Computed properties of TlGaS2 (P3m1)

This crystal was built from InGaS2 (P3m1; itself made from InSe by substitution) by replacing In by Tl.

How was it computed?
The geometry is from r2SCAN+D3(BJ) (VASP, 450 eV cutoff) under symmetry constraints. Single-point runs followed with the hybrid HSE06@PBE (GPAW).

Computing times, on virtual CPUs of a shared server
Method | k-points | One run
r2SCAN+D3(BJ) (VASP) | 12×12×3 | not given
r2SCAN+D3(BJ) (GPAW) | 12×12×3 | 4.4 min on 8 CPUs
SCAN (GPAW) | 12×12×3 | 10 min on 4 CPUs
HSE06@PBE (GPAW) | 7×7×2 | 6.7 min on 4 CPUs
One run is the wall time to compute the 8-atom cell from scratch, at fixed geometry with those k-points, plus any analysis of its bands, orbitals and charges, which differs between methods.

Spin-orbit coupling is left out of the properties listed below, though the crystal holds Tl. The formation energy's elemental references include the S8 molecule.

What does the calculation predict?
Property | Method and value
Band gap (eV) | r2SCAN+D3(BJ) gives 0.78, HSE06@PBE gives 1.12
Formation energy (eV/atom) | r2SCAN+D3(BJ) gives −0.489
Volume per atom (Å³) | r2SCAN+D3(BJ) gives 24.08
Harmonic-mean electron mass (m_e) | r2SCAN+D3(BJ) gives 0.142

In r2SCAN+D3(BJ) the gap is direct; the valence edge is mainly S p; the conduction edge is mainly Ga s and S s. Local-orbital LDA in the program CP2K disagrees on the band gap, giving 0.17 eV. LDA in the program GPAW disagrees on the band gap, giving 0.22 eV.

What has been measured?
A sample of this composition has been made, with a cell that fits C2/c (Yuksek et al., 2004).

What is known of its stability?
At 0 K, PBE+D3(BJ) in the program VASP finds no imaginary vibration at the zone centre.

Where are the atoms?
The crystal is trigonal (P3m1). Its primitive cell in JSON:
{"lattice_angstrom": [[3.7466, 0.0, 0.0], [-1.8733, 3.2446, 0.0], [0.0, 0.0, 15.8454]], "species": ["S", "S", "S", "S", "Ga", "Ga", "Tl", "Tl"], "fractional": [[0.6667, 0.3333, 0.8507], [0.6667, 0.3333, 0.1631], [0.3333, 0.6667, 0.6622], [0.3333, 0.6667, 0.3498], [0.0, 0.0, 0.4108], [0.3333, 0.6667, 0.9115], [0.0, 0.0, 0.5756], [0.3333, 0.6667, 0.0763]]}